Relaxed structures: Sn2Se3Te

Sheets with different numbers of (100) layers were taken from layered Sn2Se3Te, stacked as in the bulk. Indices refer to the conventional cell of the ordered crystal (Pm). On the hexagonal axes of the simpler crystal in which Se and Te aren't told apart, (100) is of the type {0001}. Each sheet stands free in vacuum, and its atoms and in-plane lattice relaxed.

A sheet of Sn2Se3Te (Pm), 1 layer, relaxed in HSE06+D3 (VASP):
6
Lattice="6.7055 0 0 0 3.8891 0 0 0 16.4486" pbc="T T F"
Te 4.472 0 6.531
Se 1.144 1.945 6.792
Sn 0.027 0 8.322
Sn 3.346 1.945 8.334
Se 2.242 0 9.884
Se 5.593 1.945 9.865

A sheet of Sn2Se3Te (Pm), 1 layer, relaxed in rVV10 (our DFT code):
6
Lattice="6.9069 0 0 0 3.9204 0 0 0 16.4486" pbc="T T F"
Te 4.622 0 6.443
Se 1.194 1.96 6.727
Sn 0.024 0 8.301
Sn 3.426 1.96 8.377
Se 5.782 1.96 9.916
Se 2.281 0 9.965

A sheet of Sn2Se3Te (Pm), 1 layer, relaxed in r2SCAN+D3(BJ) (our DFT code):
6
Lattice="6.7265 0 0 0 3.9009 0 0 0 16.4486" pbc="T T F"
Te 4.484 0 6.519
Se 1.146 1.95 6.781
Sn 0.027 0 8.322
Sn 3.356 1.95 8.334
Se 2.25 0 9.895
Se 5.613 1.95 9.878

A sheet of Sn2Se3Te (Pm), 2 layers, relaxed in HSE06+D3 (VASP):
12
Lattice="6.7121 0 0 0 3.8891 0 0 0 22.5339" pbc="T T F"
Te 4.485 0 6.343
Se 1.165 1.945 6.594
Sn 0.043 0 8.118
Sn 3.361 1.945 8.151
Se 2.245 0 9.694
Se 5.623 1.945 9.667
Te 4.492 0 12.818
Se 1.159 1.945 13.068
Sn 0.042 0 14.598
Sn 3.363 1.945 14.614
Se 5.615 1.945 16.143
Se 2.255 0 16.161

A sheet of Sn2Se3Te (Pm), 2 layers, relaxed in rVV10 (our DFT code):
12
Lattice="6.9199 0 0 0 3.9717 0 0 0 22.5339" pbc="T T F"
Te 4.607 0 6.434
Se 1.22 1.986 6.673
Sn 0.043 0 8.225
Sn 3.45 1.986 8.338
Se 2.279 0 9.917
Se 5.826 1.986 9.873
Te 4.632 0 12.599
Se 1.214 1.986 12.854
Sn 0.049 0 14.43
Sn 3.458 1.986 14.501
Se 5.807 1.986 16.041
Se 2.31 0 16.082

A sheet of Sn2Se3Te (Pm), 2 layers, relaxed in r2SCAN+D3(BJ) (our DFT code):
12
Lattice="6.7354 0 0 0 3.9045 0 0 0 22.5339" pbc="T T F"
Te 4.484 0 6.386
Se 1.162 1.952 6.632
Sn 0.035 0 8.163
Sn 3.363 1.952 8.205
Se 5.642 1.952 9.729
Se 2.243 0 9.758
Te 4.511 0 12.757
Se 1.172 1.952 13.001
Sn 0.052 0 14.544
Sn 3.381 1.952 14.567
Se 2.27 0 16.123
Se 5.648 1.952 16.102
